Relaxed structures: TaNbWMo

Biaxial strain was applied to TaNbWMo in the (001) plane. Positive strain is tensile. The atoms and the rest of the lattice relaxed, so that the only stress is the imposed one.

TaNbWMo (I4/mmm), relaxed in optPBE-vdW (VASP):
{"group": "I4/mmm", "cell": {"a": 4.582, "c": 12.968}, "sites": [["Mo", "4d", 0, 0.5, 0.25], ["Nb", "4e", 0, 0, 0.1261], ["Ta", "4e", 0, 0, 0.3749], ["W", "4c", 0, 0.5, 0]]}

TaNbWMo (I4/mmm), relaxed in LDA (SIESTA):
{"group": "I4/mmm", "cell": {"a": 4.5, "c": 12.737}, "sites": [["Mo", "4d", 0, 0.5, 0.25], ["Nb", "4e", 0, 0, 0.126], ["Ta", "4e", 0, 0, 0.3749], ["W", "4c", 0, 0.5, 0]]}

TaNbWMo (I4/mmm), -0.5% biaxial strain in the (001) plane, relaxed in r2SCAN (our DFT code):
{"group": "I4/mmm", "cell": {"a": 4.532, "c": 12.95}, "sites": [["Mo", "4d", 0, 0.5, 0.25], ["Nb", "4e", 0, 0, 0.1263], ["Ta", "4e", 0, 0, 0.3751], ["W", "4c", 0, 0.5, 0]]}

TaNbWMo (I4/mmm), -0.5% biaxial strain in the (001) plane, relaxed in PBEsol (our DFT code):
{"group": "I4/mmm", "cell": {"a": 4.503, "c": 12.859}, "sites": [["Mo", "4d", 0, 0.5, 0.25], ["Nb", "4e", 0, 0, 0.1262], ["Ta", "4e", 0, 0, 0.3748], ["W", "4c", 0, 0.5, 0]]}

TaNbWMo (I4/mmm), -0.5% biaxial strain in the (001) plane, relaxed in optPBE-vdW (VASP):
{"group": "I4/mmm", "cell": {"a": 4.56, "c": 13.024}, "sites": [["Mo", "4d", 0, 0.5, 0.25], ["Nb", "4e", 0, 0, 0.1261], ["Ta", "4e", 0, 0, 0.3748], ["W", "4c", 0, 0.5, 0]]}

TaNbWMo (I4/mmm), -0.5% biaxial strain in the (001) plane, relaxed in r2SCAN+SOC (our DFT code):
{"group": "I4/mmm", "cell": {"a": 4.531, "c": 12.954}, "sites": [["Mo", "4d", 0, 0.5, 0.25], ["Nb", "4e", 0, 0, 0.1264], ["Ta", "4e", 0, 0, 0.375], ["W", "4c", 0, 0.5, 0]]}

TaNbWMo (I4/mmm), -0.5% biaxial strain in the (001) plane, relaxed in HSE06 (our DFT code):
{"group": "I4/mmm", "cell": {"a": 4.513, "c": 12.947}, "sites": [["Mo", "4d", 0, 0.5, 0.25], ["Nb", "4e", 0, 0, 0.1266], ["Ta", "4e", 0, 0, 0.3747], ["W", "4c", 0, 0.5, 0]]}

TaNbWMo (I4/mmm), -1% biaxial strain in the (001) plane, relaxed in r2SCAN (our DFT code):
{"group": "I4/mmm", "cell": {"a": 4.509, "c": 13.011}, "sites": [["Mo", "4d", 0, 0.5, 0.25], ["Nb", "4e", 0, 0, 0.1263], ["Ta", "4e", 0, 0, 0.375], ["W", "4c", 0, 0.5, 0]]}

TaNbWMo (I4/mmm), -1% biaxial strain in the (001) plane, relaxed in PBEsol (our DFT code):
{"group": "I4/mmm", "cell": {"a": 4.481, "c": 12.918}, "sites": [["Mo", "4d", 0, 0.5, 0.25], ["Nb", "4e", 0, 0, 0.1262], ["Ta", "4e", 0, 0, 0.3747], ["W", "4c", 0, 0.5, 0]]}

TaNbWMo (I4/mmm), -1% biaxial strain in the (001) plane, relaxed in optPBE-vdW (VASP):
{"group": "I4/mmm", "cell": {"a": 4.537, "c": 13.084}, "sites": [["Mo", "4d", 0, 0.5, 0.25], ["Nb", "4e", 0, 0, 0.1261], ["Ta", "4e", 0, 0, 0.3748], ["W", "4c", 0, 0.5, 0]]}

TaNbWMo (I4/mmm), -1% biaxial strain in the (001) plane, relaxed in r2SCAN+SOC (our DFT code):
{"group": "I4/mmm", "cell": {"a": 4.509, "c": 13.015}, "sites": [["Mo", "4d", 0, 0.5, 0.25], ["Nb", "4e", 0, 0, 0.1264], ["Ta", "4e", 0, 0, 0.3749], ["W", "4c", 0, 0.5, 0]]}

TaNbWMo (I4/mmm), -1% biaxial strain in the (001) plane, relaxed in HSE06 (our DFT code):
{"group": "I4/mmm", "cell": {"a": 4.49, "c": 13.001}, "sites": [["Mo", "4d", 0, 0.5, 0.25], ["Nb", "4e", 0, 0, 0.1266], ["Ta", "4e", 0, 0, 0.3747], ["W", "4c", 0, 0.5, 0]]}

TaNbWMo (I4/mmm), -1.5% biaxial strain in the (001) plane, relaxed in r2SCAN (our DFT code):
{"group": "I4/mmm", "cell": {"a": 4.487, "c": 13.074}, "sites": [["Mo", "4d", 0, 0.5, 0.25], ["Nb", "4e", 0, 0, 0.1263], ["Ta", "4e", 0, 0, 0.3749], ["W", "4c", 0, 0.5, 0]]}

TaNbWMo (I4/mmm), -1.5% biaxial strain in the (001) plane, relaxed in PBEsol (our DFT code):
{"group": "I4/mmm", "cell": {"a": 4.458, "c": 12.978}, "sites": [["Mo", "4d", 0, 0.5, 0.25], ["Nb", "4e", 0, 0, 0.1262], ["Ta", "4e", 0, 0, 0.3747], ["W", "4c", 0, 0.5, 0]]}

TaNbWMo (I4/mmm), -1.5% biaxial strain in the (001) plane, relaxed in optPBE-vdW (VASP):
{"group": "I4/mmm", "cell": {"a": 4.514, "c": 13.147}, "sites": [["Mo", "4d", 0, 0.5, 0.25], ["Nb", "4e", 0, 0, 0.1262], ["Ta", "4e", 0, 0, 0.3747], ["W", "4c", 0, 0.5, 0]]}

TaNbWMo (I4/mmm), -1.5% biaxial strain in the (001) plane, relaxed in r2SCAN+SOC (our DFT code):
{"group": "I4/mmm", "cell": {"a": 4.486, "c": 13.075}, "sites": [["Mo", "4d", 0, 0.5, 0.25], ["Nb", "4e", 0, 0, 0.1264], ["Ta", "4e", 0, 0, 0.3748], ["W", "4c", 0, 0.5, 0]]}

TaNbWMo (I4/mmm), -1.5% biaxial strain in the (001) plane, relaxed in HSE06 (our DFT code):
{"group": "I4/mmm", "cell": {"a": 4.467, "c": 13.054}, "sites": [["Mo", "4d", 0, 0.5, 0.25], ["Nb", "4e", 0, 0, 0.1266], ["Ta", "4e", 0, 0, 0.3746], ["W", "4c", 0, 0.5, 0]]}

TaNbWMo (I4/mmm), -1.5% biaxial strain in the (001) plane, relaxed in LDA (SIESTA):
{"group": "I4/mmm", "cell": {"a": 4.433, "c": 12.903}, "sites": [["Mo", "4d", 0, 0.5, 0.25], ["Nb", "4e", 0, 0, 0.1261], ["Ta", "4e", 0, 0, 0.3747], ["W", "4c", 0, 0.5, 0]]}

TaNbWMo (I4/mmm), -1.5% biaxial strain in the (001) plane, other dimensions held, relaxed in r2SCAN (our DFT code):
{"group": "I4/mmm", "cell": {"a": 4.487, "c": 12.892}, "sites": [["Mo", "4d", 0, 0.5, 0.25], ["Nb", "4e", 0, 0, 0.1263], ["Ta", "4e", 0, 0, 0.3749], ["W", "4c", 0, 0.5, 0]]}

TaNbWMo (I4/mmm), -1.5% biaxial strain in the (001) plane, other dimensions held, relaxed in PBEsol (our DFT code):
{"group": "I4/mmm", "cell": {"a": 4.458, "c": 12.806}, "sites": [["Mo", "4d", 0, 0.5, 0.25], ["Nb", "4e", 0, 0, 0.1262], ["Ta", "4e", 0, 0, 0.3747], ["W", "4c", 0, 0.5, 0]]}

TaNbWMo (I4/mmm), -1.5% biaxial strain in the (001) plane, other dimensions held, relaxed in optPBE-vdW (VASP):
{"group": "I4/mmm", "cell": {"a": 4.514, "c": 12.968}, "sites": [["Mo", "4d", 0, 0.5, 0.25], ["Nb", "4e", 0, 0, 0.1262], ["Ta", "4e", 0, 0, 0.3747], ["W", "4c", 0, 0.5, 0]]}

TaNbWMo (I4/mmm), -1.5% biaxial strain in the (001) plane, other dimensions held, relaxed in r2SCAN+SOC (our DFT code):
{"group": "I4/mmm", "cell": {"a": 4.486, "c": 12.895}, "sites": [["Mo", "4d", 0, 0.5, 0.25], ["Nb", "4e", 0, 0, 0.1264], ["Ta", "4e", 0, 0, 0.3748], ["W", "4c", 0, 0.5, 0]]}

TaNbWMo (I4/mmm), -1.5% biaxial strain in the (001) plane, other dimensions held, relaxed in HSE06 (our DFT code):
{"group": "I4/mmm", "cell": {"a": 4.467, "c": 12.886}, "sites": [["Mo", "4d", 0, 0.5, 0.25], ["Nb", "4e", 0, 0, 0.1266], ["Ta", "4e", 0, 0, 0.3746], ["W", "4c", 0, 0.5, 0]]}
